Hf3Nb2 (P3m1)

This crystal was built from Ti3Ta2 (P3m1; itself made from Ti by substitution) by replacing Ti by Hf, then replacing Ta by Nb.

Method
PBEsol: plane-wave DFT (GPAW), gave the structure
MACE-MPA-0: machine-learned potential, relaxed for itself
r2SCAN: meta-GGA DFT (VASP), at the PBEsol geometry

Computing times, on virtual CPUs of a shared server
Method | k-points | One run
PBEsol (GPAW) | 13×13×2 | 3 min on 8 CPUs
r2SCAN (VASP) | 13×13×2 | not given
MACE-MPA-0 | n/a | under 1 s on 1 CPU
One run is the wall time to compute the 10-atom cell from scratch, at fixed geometry with those k-points, plus any analysis of its bands, orbitals and charges, which differs between methods.

A machine-learned potential finds that this structure, once disturbed, distorts and gains at least 82 meV per atom. The density of states is a broadened average over interpolated bands, and can be 20% or more from the value at the Fermi level itself.

Properties
Property | Method and value
Formation energy (eV/atom) | PBEsol gives 0.203, MACE-MPA-0 gives 0.167
Volume per atom (Å³) | PBEsol gives 20.10, MACE-MPA-0 gives 20.69
Density of states at E_F (states/eV per atom) | PBEsol gives 1.34, r2SCAN gives 1.18

It has no band gap in PBEsol, and the states at the Fermi level are mainly Nb d and Hf d.

Stability
At 0 K, MACE-MPA-0 finds it unstable, with imaginary vibration at the zone centre (down to 102i cm⁻¹). In PBEsol it is unstable against its elements.

Structure
data_Hf3Nb2
_symmetry_space_group_name_H-M 'P3m1'
_symmetry_Int_Tables_number 156
_cell_length_a 3.053
_cell_length_b 3.053
_cell_length_c 24.9
_cell_angle_alpha 90
_cell_angle_beta 90
_cell_angle_gamma 120
loop_
_atom_site_label
_atom_site_fract_x
_atom_site_fract_y
_atom_site_fract_z
Hf1 0.6667 0.3333 0.1457
Hf2 0.3333 0.6667 0.2487
Hf3 0.6667 0.3333 0.3532
Hf4 0.3333 0.6667 0.4567
Hf5 0.6667 0.3333 0.7487
Hf6 0.6667 0.3333 0.9473
Nb1 0.3333 0.6667 0.0463
Nb2 0.6667 0.3333 0.5549
Nb3 0.3333 0.6667 0.6505
Nb4 0.3333 0.6667 0.8481